Relaxed structures: InAl7N8

Biaxial strain was applied to InAl7N8 in the (10-10) plane. Positive strain is tensile. Indices refer to the conventional cell of the ordered crystal (P3m1). The atoms and the rest of the lattice relaxed, so that the only stress is the imposed one.

InAl7N8 (P3m1), -2% biaxial strain in the (10-10) plane, relaxed in PBEsol (VASP):
{"group": "Cm", "cell": {"a": 5.549, "b": 3.096, "c": 20.037, "beta": 90.04}, "sites": [["Al", "2a", 0.1646, 0.5, 0.8863], ["Al", "2a", 0.1653, 0.5, 0.1285], ["Al", "2a", 0.1659, 0.5, 0.3707], ["Al", "2a", 0.1667, 0.5, 0.6127], ["Al", "2a", 0.3336, 0, 0.0074], ["Al", "2a", 0.3343, 0, 0.2496], ["Al", "2a", 0.3349, 0, 0.4918], ["In", "2a", 0.3363, 0, 0.7514], ["N", "2a", 0.1627, 0.5, 0.9801], ["N", "2a", 0.1631, 0.5, 0.7055], ["N", "2a", 0.1634, 0.5, 0.2222], ["N", "2a", 0.164, 0.5, 0.4644], ["N", "2a", 0.3353, 0, 0.8595], ["N", "2a", 0.336, 0, 0.1011], ["N", "2a", 0.3367, 0, 0.3433], ["N", "2a", 0.3374, 0, 0.5855]]}

InAl7N8 (P3m1), -1% biaxial strain in the (10-10) plane, relaxed in PBEsol (VASP):
{"group": "Cm", "cell": {"a": 5.509, "b": 3.127, "c": 20.241, "beta": 90.02}, "sites": [["Al", "2a", 0.1657, 0.5, 0.8864], ["Al", "2a", 0.166, 0.5, 0.1287], ["Al", "2a", 0.1663, 0.5, 0.371], ["Al", "2a", 0.1667, 0.5, 0.6131], ["Al", "2a", 0.3335, 0, 0.0076], ["Al", "2a", 0.3338, 0, 0.2499], ["Al", "2a", 0.3341, 0, 0.4922], ["In", "2a", 0.3347, 0, 0.7515], ["N", "2a", 0.1647, 0.5, 0.9797], ["N", "2a", 0.1648, 0.5, 0.7054], ["N", "2a", 0.165, 0.5, 0.2219], ["N", "2a", 0.1653, 0.5, 0.4642], ["N", "2a", 0.3343, 0, 0.8591], ["N", "2a", 0.3347, 0, 0.1008], ["N", "2a", 0.335, 0, 0.3431], ["N", "2a", 0.3353, 0, 0.5854]]}

InAl7N8 (P3m1), +1% biaxial strain in the (10-10) plane, relaxed in PBEsol (VASP):
{"group": "Cm", "cell": {"a": 5.435, "b": 3.191, "c": 20.65, "beta": 90.01}, "sites": [["Al", "2a", 0.1667, 0.5, 0.3861], ["Al", "2a", 0.167, 0.5, 0.6285], ["Al", "2a", 0.1672, 0.5, 0.8709], ["Al", "2a", 0.1675, 0.5, 0.1135], ["Al", "2a", 0.3327, 0, 0.5072], ["Al", "2a", 0.3329, 0, 0.7497], ["Al", "2a", 0.3332, 0, 0.9922], ["In", "2a", 0.3321, 0, 0.2483], ["N", "2a", 0.168, 0.5, 0.536], ["N", "2a", 0.1682, 0.5, 0.7785], ["N", "2a", 0.1685, 0.5, 0.021], ["N", "2a", 0.1686, 0.5, 0.2947], ["N", "2a", 0.3315, 0, 0.4148], ["N", "2a", 0.3317, 0, 0.6573], ["N", "2a", 0.3319, 0, 0.8998], ["N", "2a", 0.3322, 0, 0.1415]]}

InAl7N8 (P3m1), +2% biaxial strain in the (10-10) plane, relaxed in PBEsol (VASP):
{"group": "Cm", "cell": {"a": 5.401, "b": 3.222, "c": 20.854, "beta": 90.02}, "sites": [["Al", "2a", 0.1671, 0.5, 0.0079], ["Al", "2a", 0.1674, 0.5, 0.2505], ["Al", "2a", 0.1677, 0.5, 0.493], ["Al", "2a", 0.332, 0, 0.8866], ["Al", "2a", 0.3324, 0, 0.1292], ["Al", "2a", 0.3327, 0, 0.3718], ["Al", "2a", 0.3331, 0, 0.6141], ["In", "2a", 0.169, 0.5, 0.7517], ["N", "2a", 0.1691, 0.5, 0.8583], ["N", "2a", 0.1695, 0.5, 0.1], ["N", "2a", 0.1698, 0.5, 0.3426], ["N", "2a", 0.1702, 0.5, 0.5851], ["N", "2a", 0.3293, 0, 0.7052], ["N", "2a", 0.3299, 0, 0.9788], ["N", "2a", 0.3302, 0, 0.2213], ["N", "2a", 0.3305, 0, 0.4638]]}

InAl7N8 (P3m1), +2% biaxial strain in the (10-10) plane, other dimensions held, relaxed in PBEsol (VASP):
{"group": "Cm", "cell": {"a": 5.471, "b": 3.222, "c": 20.854, "beta": 90.0}, "sites": [["Al", "2a", 0.1668, 0.5, 0.0078], ["Al", "2a", 0.1671, 0.5, 0.2504], ["Al", "2a", 0.1673, 0.5, 0.4929], ["Al", "2a", 0.3324, 0, 0.8865], ["Al", "2a", 0.3327, 0, 0.1291], ["Al", "2a", 0.333, 0, 0.3717], ["Al", "2a", 0.3333, 0, 0.614], ["In", "2a", 0.1683, 0.5, 0.7514], ["N", "2a", 0.1679, 0.5, 0.8584], ["N", "2a", 0.1682, 0.5, 0.1002], ["N", "2a", 0.1685, 0.5, 0.3427], ["N", "2a", 0.1688, 0.5, 0.5853], ["N", "2a", 0.3312, 0, 0.9789], ["N", "2a", 0.3312, 0, 0.7054], ["N", "2a", 0.3315, 0, 0.2214], ["N", "2a", 0.3318, 0, 0.464]]}
